Computed properties of SbLaO3 (R3m)

SbLaO3 was built from BiFeO3 (R3c) by replacing Fe by Cr, then replacing Bi by Sb, then replacing Cr by La.

How was it computed?
The geometry is from PBEsol (our DFT code, 420 eV cutoff) under symmetry constraints. Values from the hybrid HSE06 (our DFT code) and the machine-learned potential CHGNet 0.3.0 follow a separate relaxation.

Computing times, on virtual CPUs of a shared AMD EPYC server
Method | k-points | One run
PBEsol (our DFT code) | 7×7×7 | 56 s on 1 CPU
r2SCAN (VASP) | 7×7×7 | not given
HISS (our DFT code) | 7×7×7 | 58 s on 8 CPUs
HSE06 (our DFT code) | 7×7×7 | 50 s on 8 CPUs
CHGNet 0.3.0 | n/a | under 1 s on 1 CPU
One run is the wall time to compute the 10-atom cell from scratch, at fixed geometry with those k-points, plus any analysis of its bands, orbitals and charges, which differs between methods.

Spin-orbit coupling is left out of the properties listed below, though the crystal holds Sb.

Where are the atoms?
{"space_group": "R3m (No. 160, hexagonal axes)", "abc_angstrom": [6.546, 6.546, 8.261], "angles": [90, 90, 120], "sites": [["O", "9b", 0.5264, 0.0527, 0.1225], ["La", "3a", 0, 0, 0.5488], ["Sb", "3a", 0, 0, 0.932]]}

La has 6 O at 2.32 to 2.54 Å; Sb has 3 O at 1.98 Å.

What does the calculation predict?
Property | Method and value
Band gap (eV) | PBEsol gives 3.47, HSE06 gives 4.78
Formation energy (eV/atom) | PBEsol gives −2.366, HSE06 gives −2.412
Volume per atom (Å³) | PBEsol gives 20.43, HSE06 gives 20.98, CHGNet 0.3.0 gives 21.48
Bulk modulus (GPa) | PBEsol gives 51
Harmonic-mean electron mass (m_e) | PBEsol gives 0.792, HSE06 gives 0.719
Harmonic-mean hole mass (m_e) | PBEsol gives 1.31

In PBEsol the valence edge is mainly O p.

What is known of its stability?
At 0 K, PBEsol finds no imaginary vibration at the zone centre, though PBEsol in the program VASP finds a vibration that is very soft or unstable.